LuYO4 (Cm)

The starting structure is a calculated one from the Alexandria database (agm002298326).

We optimised the atoms and lattice with plane-wave HSE06 in our DFT code, keeping the symmetry. We then ran TM (VASP) on the result. For comparison we relaxed it with r2SCAN (our DFT code) and the machine-learned potential MACE-MPA-0.

Computing times, on virtual CPUs of a shared AMD EPYC server
Method | k-points | One run
HSE06 (our DFT code) | 7×7×4 | 63 s on 2 CPUs
r2SCAN (our DFT code) | 7×7×4 | 34 s on 1 CPU
TM (VASP) | 7×7×4 | not given
r2SCAN+D3(BJ)-ATM (our DFT code) | 7×7×4 | 57 s on 1 CPU
HSEsol+SOC (our DFT code) | 4×4×2 | 3.3 min on 1 CPU
MACE-MPA-0 | n/a | under 1 s on 1 CPU
One run is the wall time to compute the 6-atom cell from scratch, at fixed geometry with those k-points, plus any analysis of its bands, orbitals and charges, which differs between methods.

TM is Tao and Mo's meta-GGA, which comes from an expansion of the density matrix. TM typically makes a semiconductor's gap 1.0 eV too narrow.

Property | Method and value
Band gap (eV) | HSE06 gives 5.83, r2SCAN gives 4.37, TM gives 3.95
Formation energy (eV/atom) | HSE06 gives −3.062, r2SCAN gives −3.220, MACE-MPA-0 gives −3.158
Volume per atom (Å³) | HSE06 gives 12.51, r2SCAN gives 12.50, MACE-MPA-0 gives 12.74
Bulk modulus (GPa) | MACE-MPA-0 gives 160
Harmonic-mean hole mass (m_e) | TM gives 2.10
Shear modulus (GPa) | MACE-MPA-0 gives 60
Debye temperature from elasticity (K) | MACE-MPA-0 gives 414
Highest TO phonon at Γ (cm⁻¹) | MACE-MPA-0 gives 888

At 0 K, PBEsol in our DFT code finds no imaginary vibration at the zone centre.

The crystal is monoclinic, Cm (No. 8), with a = 6.779 Å, b = 3.642 Å, c = 6.114 Å, β = 95.9°. Its sites are O 2a (0.034, 0, 0.370), 2a (0.327, 0, 0.079), 2a (0.588, 0, 0.781), 2a (0.773, 0, 0.683); Y 2a (0.362, 0, 0.457); Lu 2a (0.000, 0, 0.000). Y has 7 O at 2.23 to 2.40 Å; Lu has 7 O at 2.22 to 2.37 Å.